ScBiAl2O6 (R32)

This crystal was modelled from LaBiFe2O6 (R32; itself made from LaAlO3 by substitution) by replacing Fe by Al, then replacing La by Sc.

How was it computed?
Structure relaxed by PBEsol in the program VASP. Relaxed separately: the machine-learned potential MACE-MPA-0.

Computing times, on virtual CPUs of a shared server
Method | k-points | One run
PBEsol (VASP) | 7×7×7 | 3.1 min on 1 CPU
MACE-MPA-0 | n/a | under 1 s on 1 CPU
One run is the wall time to compute the 10-atom cell from scratch, at fixed geometry with those k-points, plus any analysis of its bands, orbitals and charges, which differs between methods.

A machine-learned potential finds that this structure, once disturbed, distorts and gains at least 26 meV per atom. Spin-orbit coupling is left out of the properties listed below, though the crystal holds Bi.

What does the calculation predict?
Method | Band gap (eV) | Formation energy (eV/atom) | Volume per atom (Å³) | Harmonic-mean electron mass (m_e)
PBEsol | 2.44 | −2.711 | 10.13 | 0.470
MACE-MPA-0 | n/a | −2.734 | 10.47 | n/a

In PBEsol the gap is nearly direct; the valence edge is mainly O p; the conduction edge is mainly Bi p.

What is known of its stability?
At 0 K, MACE-MPA-0 finds it unstable, with imaginary vibration at the zone centre (down to 218i cm⁻¹).

Where are the atoms?
The crystal is trigonal (R32). Its primitive cell in JSON:
{"lattice_angstrom": [[0.0, -3.0302, 4.2446], [2.6242, 1.5151, 4.2446], [-2.6242, 1.5151, 4.2446]], "species": ["O", "O", "O", "O", "O", "O", "Al", "Al", "Sc", "Bi"], "fractional": [[0.6018, 0.0, 0.3982], [0.0, 0.3982, 0.6018], [0.3982, 0.6018, 0.0], [0.9356, 0.5, 0.0644], [0.0644, 0.9356, 0.5], [0.5, 0.0644, 0.9356], [0.7505, 0.7505, 0.7505], [0.2495, 0.2495, 0.2495], [0.0, 0.0, 0.0], [0.5, 0.5, 0.5]]}